Relaxed structures: IrSCl

In IrSCl, a fraction x of the S atoms was replaced by O. Every composition used one cell of 12 atoms with 4 of these sites, and the atoms and the lattice relaxed.

IrSCl (P3m1), relaxed in HSE06+D3 (VASP):
{"group": "P3m1", "cell": {"a": 3.457, "c": 5.717}, "sites": [["Cl", "1b", "1/3", "2/3", 0.2601], ["Ir", "1a", 0, 0, 0.0036], ["S", "1c", "2/3", "1/3", 0.8017]]}

IrSCl (P3m1), relaxed in rVV10 (our DFT code):
{"group": "P3m1", "cell": {"a": 3.498, "c": 5.638}, "sites": [["Cl", "1c", "2/3", "1/3", 0.2794], ["Ir", "1a", 0, 0, 0.9959], ["S", "1b", "1/3", "2/3", 0.7901]]}

IrSCl (P3m1), relaxed in r2SCAN+D3(BJ) (our DFT code):
{"group": "P3m1", "cell": {"a": 3.433, "c": 5.712}, "sites": [["Cl", "1b", "1/3", "2/3", 0.2709], ["Ir", "1a", 0, 0, 0.9977], ["S", "1c", "2/3", "1/3", 0.7967]]}

IrSCl (P3m1), relaxed in LDA (VASP):
{"group": "P3m1", "cell": {"a": 3.428, "c": 5.463}, "sites": [["Cl", "1a", 0, 0, 0.7245], ["Ir", "1c", "2/3", "1/3", 0.0008], ["S", "1b", "1/3", "2/3", 0.2093]]}

IrSCl (P3m1), relaxed in vdW-DF-C09 (SIESTA):
{"group": "P3m1", "cell": {"a": 3.418, "c": 5.549}, "sites": [["Cl", "1a", 0, 0, 0.716], ["Ir", "1c", "2/3", "1/3", 0.0034], ["S", "1b", "1/3", "2/3", 0.2152]]}

Ir4S3OCl4 (P3m1), relaxed in r2SCAN+D3(BJ) (our DFT code):
{"group": "P3m1", "cell": {"a": 6.759, "c": 5.638}, "sites": [["Cl", "1a", 0, 0, 0.7756], ["Cl", "3d", 0.5015, 0.003, 0.7179], ["Ir", "1b", "1/3", "2/3", 0.0054], ["Ir", "3d", 0.3437, 0.1718, 0.0041], ["O", "1c", "2/3", "1/3", 0.1572], ["S", "3d", 0.1672, 0.3345, 0.2114]]}

Ir4S3OCl4 (P3m1), relaxed in LDA (VASP):
{"group": "P3m1", "cell": {"a": 6.745, "c": 5.404}, "sites": [["Cl", "1a", 0, 0, 0.7785], ["Cl", "3d", 0.5016, 0.0032, 0.7117], ["Ir", "1b", "1/3", "2/3", 0.003], ["Ir", "3d", 0.3446, 0.1723, 0.003], ["O", "1c", "2/3", "1/3", 0.1607], ["S", "3d", 0.1674, 0.3347, 0.2173]]}

Ir2SOCl2 (Pm), relaxed in HSE06+D3 (VASP):
{"group": "Pm", "cell": {"a": 5.432, "b": 3.371, "c": 5.795, "beta": 93.99}, "sites": [["Cl", "1a", 0.7719, 0, 0.3249], ["Cl", "1b", 0.7089, 0.5, 0.8145], ["Ir", "1a", 0.0008, 0, 0.9919], ["Ir", "1b", 0.0034, 0.5, 0.5135], ["O", "1a", 0.1629, 0, 0.6833], ["S", "1b", 0.2213, 0.5, 0.1797]]}

Ir2SOCl2 (Pm), relaxed in rVV10 (our DFT code):
{"group": "Pm", "cell": {"a": 5.401, "b": 3.429, "c": 5.817, "beta": 95.21}, "sites": [["Cl", "1a", 0.7596, 0, 0.3232], ["Cl", "1b", 0.6842, 0.5, 0.8102], ["Ir", "1a", 0.0082, 0, 0.9898], ["Ir", "1b", 0.0094, 0.5, 0.5151], ["O", "1a", 0.1789, 0, 0.6865], ["S", "1b", 0.229, 0.5, 0.1832]]}

Ir2SOCl2 (Pm), relaxed in r2SCAN+D3(BJ) (our DFT code):
{"group": "Pm", "cell": {"a": 5.443, "b": 3.366, "c": 5.724, "beta": 95.62}, "sites": [["Cl", "1a", 0.7659, 0, 0.3211], ["Cl", "1b", 0.6946, 0.5, 0.8083], ["Ir", "1a", 0.0061, 0, 0.9907], ["Ir", "1b", 0.0073, 0.5, 0.5149], ["O", "1a", 0.172, 0, 0.6877], ["S", "1b", 0.2233, 0.5, 0.1853]]}

Ir2SOCl2 (Pm), relaxed in LDA (VASP):
{"group": "Pm", "cell": {"a": 5.139, "b": 3.368, "c": 5.727, "beta": 94.77}, "sites": [["Cl", "1a", 0.7654, 0, 0.3254], ["Cl", "1b", 0.6852, 0.5, 0.8118], ["Ir", "1a", 0.0028, 0, 0.9895], ["Ir", "1b", 0.0072, 0.5, 0.5153], ["O", "1a", 0.1775, 0, 0.6851], ["S", "1b", 0.2311, 0.5, 0.1808]]}

Ir2SOCl2 (Pm), relaxed in vdW-DF-C09 (SIESTA):
{"group": "Pm", "cell": {"a": 5.367, "b": 3.342, "c": 5.639, "beta": 96.07}, "sites": [["Cl", "1a", 0.7554, 0, 0.3205], ["Cl", "1b", 0.6745, 0.5, 0.8067], ["Ir", "1a", 0.0065, 0, 0.9872], ["Ir", "1b", 0.0127, 0.5, 0.518], ["O", "1a", 0.1878, 0, 0.6891], ["S", "1b", 0.2322, 0.5, 0.1863]]}

Ir4SO3Cl4 (P3m1), relaxed in rVV10 (our DFT code):
{"group": "P3m1", "cell": {"a": 6.78, "c": 5.008}, "sites": [["Cl", "1b", "1/3", "2/3", 0.3329], ["Cl", "3d", 0.3393, 0.1697, 0.2594], ["Ir", "1c", "2/3", "1/3", 0.9889], ["Ir", "3d", 0.1726, 0.3453, 0.9932], ["O", "3d", 0.0067, 0.5034, 0.8081], ["S", "1a", 0, 0, 0.7578]]}

Ir4SO3Cl4 (P3m1), relaxed in r2SCAN+D3(BJ) (our DFT code):
{"group": "P3m1", "cell": {"a": 6.646, "c": 5.05}, "sites": [["Cl", "1c", "2/3", "1/3", 0.6748], ["Cl", "3d", 0.1638, 0.3276, 0.7467], ["Ir", "1a", 0, 0, 0.0102], ["Ir", "3d", 0.506, 0.0119, 0.0057], ["O", "3d", 0.3397, 0.1699, 0.1863], ["S", "1b", "1/3", "2/3", 0.2374]]}

Ir4SO3Cl4 (P3m1), relaxed in LDA (VASP) (doubtful: it relaxed to a cell whose proportions differ from the given one's by over 8%):
{"group": "P3m1", "cell": {"a": 6.696, "c": 4.663}, "sites": [["Cl", "1b", "1/3", "2/3", 0.3313], ["Cl", "3d", 0.3388, 0.1694, 0.256], ["Ir", "1c", "2/3", "1/3", 0.9908], ["Ir", "3d", 0.1722, 0.3445, 0.9992], ["O", "3d", 0.0072, 0.5036, 0.8077], ["S", "1a", 0, 0, 0.7508]]}

IrOCl (P3m1), relaxed in HSE06+D3 (VASP):
{"group": "P3m1", "cell": {"a": 3.313, "c": 4.649}, "sites": [["Cl", "1c", "2/3", "1/3", 0.2718], ["Ir", "1a", 0, 0, 0.994], ["O", "1b", "1/3", "2/3", 0.7996]]}

IrOCl (P3m1), relaxed in rVV10 (our DFT code):
{"group": "P3m1", "cell": {"a": 3.403, "c": 4.474}, "sites": [["Cl", "1a", 0, 0, 0.718], ["Ir", "1c", "2/3", "1/3", 0.0049], ["O", "1b", "1/3", "2/3", 0.2117]]}

IrOCl (P3m1), relaxed in r2SCAN+D3(BJ) (our DFT code):
{"group": "P3m1", "cell": {"a": 3.333, "c": 4.479}, "sites": [["Cl", "1a", 0, 0, 0.7217], ["Ir", "1c", "2/3", "1/3", 0.0048], ["O", "1b", "1/3", "2/3", 0.2081]]}

IrOCl (P3m1), relaxed in LDA (VASP) (doubtful: it relaxed to a cell whose proportions differ from the given one's by over 8%):
{"group": "P3m1", "cell": {"a": 3.338, "c": 4.216}, "sites": [["Cl", "1a", 0, 0, 0.7169], ["Ir", "1c", "2/3", "1/3", 0.0026], ["O", "1b", "1/3", "2/3", 0.2151]]}

IrOCl (P3m1), relaxed in vdW-DF-C09 (SIESTA) (doubtful: it relaxed to a cell whose proportions differ from the given one's by over 8%):
{"group": "P3m1", "cell": {"a": 3.33, "c": 4.307}, "sites": [["Cl", "1b", "1/3", "2/3", 0.2923], ["Ir", "1a", 0, 0, 0.9937], ["O", "1c", "2/3", "1/3", 0.7794]]}
